Relaxed structures: VSi2

In VSi2, one Si atom in 18 was replaced by Co or Zn. All runs used one cell of 27 atoms, in which the atoms and the lattice relaxed.

VSi2 (P3212), relaxed in BEEF-vdW (VASP):
{"group": "P3_212", "cell": {"a": 4.551, "c": 6.355}, "sites": [["Si", "3b", 0.1628, 0.3255, "5/6"], ["Si", "3b", 0.3254, 0.1627, 0.5], ["V", "3b", 0.5001, 0.0001, "5/6"]]}

Co substituting for Si in VSi2 (P3212), 1 in 18, relaxed in r2SCAN (our DFT code):
27
Lattice="2.2459 -3.9153 -6.3258 -4.5413 0 -6.3437 2.2459 3.9153 -6.3258" pbc="T T T"
Si -1.174 -0.643 -14.809
Si 1.056 0.623 -14.76
V -1.164 1.95 -14.761
Si -0.149 -1.36 -12.688
V 2.205 -0.029 -12.681
Si -0.038 1.261 -12.653
Si 1.067 -0.637 -10.591
Si 3.431 0.669 -10.633
V 1.099 1.955 -10.553
Si -1.183 3.279 -10.55
V -1.138 -1.958 -10.496
Si -1.144 0.628 -10.547
V 1.088 -1.958 -8.499
Si -1.117 -0.637 -8.405
Si 1.095 0.628 -8.448
Si -3.48 0.669 -8.362
V -1.149 1.955 -8.442
Si 1.134 3.279 -8.445
Co 2.246 -2.576 -6.326
Si 0.1 -1.36 -6.307
V -2.254 -0.029 -6.314
V 2.246 0.046 -6.326
Si -0.012 1.261 -6.342
Si 2.246 2.803 -6.326
Si 1.124 -0.643 -4.186
Si -1.105 0.623 -4.235
V 1.114 1.95 -4.234

Co substituting for Si in VSi2 (P3212), 1 in 18, relaxed in PBEsol (our DFT code):
27
Lattice="2.2413 -3.9096 -6.3209 -4.5307 0 -6.3383 2.2413 3.9096 -6.3209" pbc="T T T"
Si -1.173 -0.639 -14.798
V -1.16 1.948 -14.753
Si 1.06 0.625 -14.748
Si -0.154 -1.362 -12.678
V 2.205 -0.026 -12.67
Si -0.038 1.266 -12.644
Si 1.07 -0.639 -10.583
Si 3.423 0.671 -10.622
V -1.137 -1.955 -10.489
Si -1.144 0.63 -10.538
V 1.098 1.951 -10.546
Si -1.176 3.27 -10.54
V 1.089 -1.955 -8.491
Si -1.118 -0.639 -8.397
Si 1.096 0.63 -8.442
Si -3.471 0.671 -8.358
V -1.146 1.951 -8.434
Si 1.128 3.27 -8.44
Co 2.241 -2.58 -6.321
Si 0.106 -1.362 -6.302
V -2.253 -0.026 -6.31
V 2.241 0.041 -6.321
Si -0.01 1.266 -6.336
Si 2.241 2.787 -6.321
Si 1.125 -0.639 -4.182
Si -1.108 0.625 -4.232
V 1.112 1.948 -4.227

Co substituting for Si in VSi2 (P3212), 1 in 18, relaxed in BEEF-vdW (VASP):
27
Lattice="2.2581 -3.9364 -6.3592 -4.5597 0 -6.3749 2.2581 3.9364 -6.3592" pbc="T T T"
Si -1.177 -0.646 -14.881
Si 1.066 0.626 -14.836
V -1.166 1.961 -14.84
Si -0.144 -1.362 -12.75
V 2.22 -0.027 -12.744
Si -0.033 1.272 -12.719
Si 3.446 0.669 -10.675
Si 1.078 -0.641 -10.644
Si -1.145 0.634 -10.601
V 1.109 1.966 -10.608
Si -1.186 3.297 -10.606
V -1.138 -1.968 -10.547
V 1.094 -1.968 -8.546
Si 1.102 0.634 -8.492
V -1.152 1.966 -8.486
Si 1.142 3.297 -8.487
Si -1.121 -0.641 -8.449
Si -3.489 0.669 -8.418
Co 2.258 -2.597 -6.359
V 2.258 0.049 -6.359
Si -0.01 1.272 -6.374
Si 2.258 2.798 -6.359
Si 0.1 -1.362 -6.343
V -2.264 -0.027 -6.349
Si -1.109 0.626 -4.257
V 1.122 1.961 -4.254
Si 1.133 -0.646 -4.212

Co substituting for Si in VSi2 (P3212), 1 in 18, relaxed in HSE06 (our DFT code):
27
Lattice="2.2364 -3.9037 -6.2912 -4.538 0 -6.3146 2.2364 3.9037 -6.2912" pbc="T T T"
Si -1.182 -0.644 -14.744
Si 1.037 0.618 -14.677
V -1.175 1.938 -14.681
Si -0.132 -1.368 -12.615
V 2.191 -0.029 -12.616
Si -0.049 1.258 -12.585
Si 3.422 0.668 -10.591
Si 1.061 -0.63 -10.534
Si -1.151 0.624 -10.494
V 1.092 1.945 -10.497
Si -1.18 3.262 -10.497
V -1.133 -1.953 -10.427
V 1.067 -1.953 -8.47
Si -1.126 -0.63 -8.363
Si 1.086 0.624 -8.403
V -1.157 1.945 -8.4
Si 1.115 3.262 -8.4
Si -3.487 0.668 -8.306
Co 2.236 -2.505 -6.291
Si 0.067 -1.368 -6.282
V -2.256 -0.029 -6.281
V 2.236 0.03 -6.291
Si -0.016 1.258 -6.312
Si 2.236 2.81 -6.291
Si 1.117 -0.644 -4.152
Si -1.103 0.618 -4.22
V 1.11 1.938 -4.216

Zn substituting for Si in VSi2 (P3212), 1 in 18, relaxed in r2SCAN (our DFT code):
27
Lattice="2.2676 -3.9338 -6.3374 -4.5497 0 -6.3427 2.2676 3.9338 -6.3374" pbc="T T T"
Si -1.149 -0.659 -14.789
Si 1.082 0.621 -14.781
V -1.155 1.955 -14.785
Si -0.055 -1.304 -12.671
V 2.221 -0.024 -12.677
Si -0.007 1.28 -12.672
Si 1.102 -0.634 -10.581
Si -1.114 0.64 -10.561
Si 3.435 0.633 -10.574
V 1.136 1.968 -10.562
Si -1.168 3.307 -10.579
V -1.102 -1.968 -10.495
V 1.087 -1.968 -8.523
Si 1.099 0.64 -8.457
V -1.151 1.968 -8.456
Si -1.117 -0.634 -8.437
Si -3.449 0.633 -8.444
Si 1.154 3.307 -8.438
Zn 2.268 -2.595 -6.337
Si 0.04 -1.304 -6.347
V -2.236 -0.024 -6.34
V 2.268 0.077 -6.337
Si -0.008 1.28 -6.346
Si 2.268 2.688 -6.337
Si 1.134 -0.659 -4.228
Si -1.096 0.621 -4.237
V 1.14 1.955 -4.233

Zn substituting for Si in VSi2 (P3212), 1 in 18, relaxed in PBEsol (our DFT code):
27
Lattice="2.2624 -3.9266 -6.3281 -4.5422 0 -6.3344 2.2624 3.9266 -6.3281" pbc="T T T"
Si -1.151 -0.657 -14.77
Si 1.083 0.624 -14.76
V -1.153 1.953 -14.765
Si -0.058 -1.308 -12.654
V 2.215 -0.024 -12.66
Si -0.01 1.282 -12.653
Si 1.101 -0.638 -10.565
Si 3.424 0.637 -10.561
Si -1.163 3.297 -10.563
V -1.105 -1.964 -10.484
Si -1.118 0.641 -10.545
V 1.132 1.965 -10.547
V 1.088 -1.964 -8.507
Si -1.119 -0.638 -8.425
Si -3.441 0.637 -8.429
Si 1.101 0.641 -8.445
V -1.149 1.965 -8.443
Si 1.145 3.297 -8.428
Zn 2.262 -2.59 -6.328
Si 0.041 -1.308 -6.336
V -2.233 -0.024 -6.331
V 2.262 0.073 -6.328
Si -0.008 1.282 -6.337
Si 2.262 2.68 -6.328
Si 1.134 -0.657 -4.221
Si -1.101 0.624 -4.231
V 1.136 1.953 -4.226

Zn substituting for Si in VSi2 (P3212), 1 in 18, relaxed in BEEF-vdW (VASP):
27
Lattice="2.2786 -3.9544 -6.3703 -4.572 0 -6.3757 2.2786 3.9544 -6.3703" pbc="T T T"
Si -1.155 -0.663 -14.864
Si 1.089 0.625 -14.857
V -1.159 1.966 -14.862
Si -0.05 -1.308 -12.735
V 2.231 -0.025 -12.741
Si -0.006 1.288 -12.738
Si 1.108 -0.638 -10.634
Si -1.12 0.645 -10.616
Si 3.447 0.635 -10.621
V 1.141 1.979 -10.617
Si -1.174 3.324 -10.635
V -1.107 -1.977 -10.548
V 1.092 -1.977 -8.569
Si -1.123 -0.638 -8.482
Si -3.462 0.635 -8.495
Si 1.105 0.645 -8.5
V -1.156 1.979 -8.5
Si 1.159 3.324 -8.481
Zn 2.279 -2.609 -6.37
Si 0.036 -1.308 -6.381
V -2.246 -0.025 -6.375
V 2.279 0.079 -6.37
Si -0.009 1.288 -6.379
Si 2.279 2.693 -6.37
Si 1.14 -0.663 -4.252
Si -1.103 0.625 -4.26
V 1.145 1.966 -4.254

Zn substituting for Si in VSi2 (P3212), 1 in 18, relaxed in HSE06 (our DFT code):
27
Lattice="2.2669 -3.9257 -6.307 -4.5393 0 -6.3089 2.2669 3.9257 -6.307" pbc="T T T"
Si -1.144 -0.661 -14.714
Si 1.081 0.614 -14.705
V -1.153 1.947 -14.713
Si -0.046 -1.301 -12.606
V 2.222 -0.021 -12.613
Si 0 1.286 -12.609
Si 1.111 -0.63 -10.531
Si -1.103 0.638 -10.509
Si 3.434 0.627 -10.521
V 1.147 1.962 -10.506
Si -1.156 3.301 -10.529
V -1.078 -1.965 -10.429
V 1.073 -1.965 -8.494
Si -1.116 -0.63 -8.392
Si -3.44 0.627 -8.401
Si 1.097 0.638 -8.414
V -1.152 1.962 -8.417
Si 1.15 3.301 -8.394
Zn 2.267 -2.584 -6.307
Si 0.04 -1.301 -6.317
V -2.227 -0.021 -6.31
V 2.267 0.091 -6.307
Si -0.006 1.286 -6.314
Si 2.267 2.678 -6.307
Si 1.139 -0.661 -4.209
Si -1.087 0.614 -4.218
V 1.147 1.947 -4.21
